Orthorhombic Rb3GdB2O6 from first principles

The starting structure is that of K3YB2O6 (Pnnm), with Y replaced by Gd, and K replaced by Rb.

VASP relaxed the atoms and the lattice in PBE+U, with PBE PAW potentials (B, O, Rb_sv, Gd), a 520 eV cutoff, Gaussian smearing of 0.05 eV, U = 6 eV on Gd f and 3×3×4 k-points along the computed cell's own vectors. The spins are collinear and spin–orbit coupling is left out, so no moment has an orbital part. An atom's moment is the part within a sphere round it, so the atoms' moments needn't add up to the cell's. In a test, a search of spin orders like the one below ended with antiparallel spins for three in four known antiferromagnets, and with parallel ones for seven in eight ferromagnets.

Computing times, on virtual CPUs of a shared Intel Xeon server
Method | k-points | Work | Runs | Total CPU time
PBE+U (VASP) | 3×3×4 | 1 cell of 24 atoms, relaxed | 3 | 5.1 h
A total includes any relaxation, mostly from another method's geometry, and further runs for band edges, spin states, other properties or references, whose cells and meshes can differ.

The PBE+U formation energy is against the pure elements, each relaxed by the same method. It includes the fitted corrections of Wang et al. (2021) that the Materials Project uses: −0.687 eV for each O. In a test on known compounds, such values lay typically 0.05 eV per atom from measured enthalpies, and over 0.18 in one case of ten. It doesn't show whether the crystal is stable against other compounds.

The crystal is orthorhombic (Pnnm). Its 24-atom cell in fractional coordinates:
a, b, c = 7.217, 9.607, 5.719 Å; α, β, γ = 90°, 90°, 90°
B 0.7705 0.331 0
B 0.2295 0.669 0
B 0.7295 0.831 0.5
B 0.2705 0.169 0.5
O 0.3121 0.1025 0.7118
O 0.1879 0.6025 0.2118
O 0.1901 0.3019 0.5
O 0.6879 0.8975 0.7118
O 0.3121 0.1025 0.2882
O 0.8121 0.3975 0.2118
O 0.1879 0.6025 0.7882
O 0.6879 0.8975 0.2882
O 0.8121 0.3975 0.7882
O 0.3099 0.8019 0
O 0.6901 0.1981 0
O 0.8099 0.6981 0.5
Rb 0.2283 0.3348 0
Rb 0.7717 0.6652 0
Rb 0.7283 0.1652 0.5
Rb 0.5 0.5 0.5
Rb 0.2717 0.8348 0.5
Rb 0 0 0
Gd 0.5 0 0
Gd 0 0.5 0.5

Spin moments in μB, in the same order of atoms:
PBE+U: 0.00 0.00 0.00 0.00 −0.01 −0.01 −0.01 −0.01 −0.01 −0.01 −0.01 −0.01 −0.01 −0.01 −0.01 −0.01 0.00 0.00 0.00 0.00 0.00 0.00 6.84 6.84

Net spin moment of the 24-atom cell: PBE+U gives 14.00 μB
Formation energy: PBE+U gives −2.770 eV/atom
Volume: PBE+U gives 16.52 Å³ per atom

In PBE+U the state given has parallel spins, and a gap at the computed k-points. Its spins started with sizes of 7 μB on Gd. The crystal was first relaxed from a start with parallel spins, and one other pattern of signs was then tried at that geometry. The first state is the one given. The other had antiparallel spins that cancel, and lay within 1 meV per atom of Gd of it, above or below. So small a difference leaves the true order open. The relaxation kept the symmetry of the atoms and their starting spins. Any distortions of under 0.02 Å were then averaged out.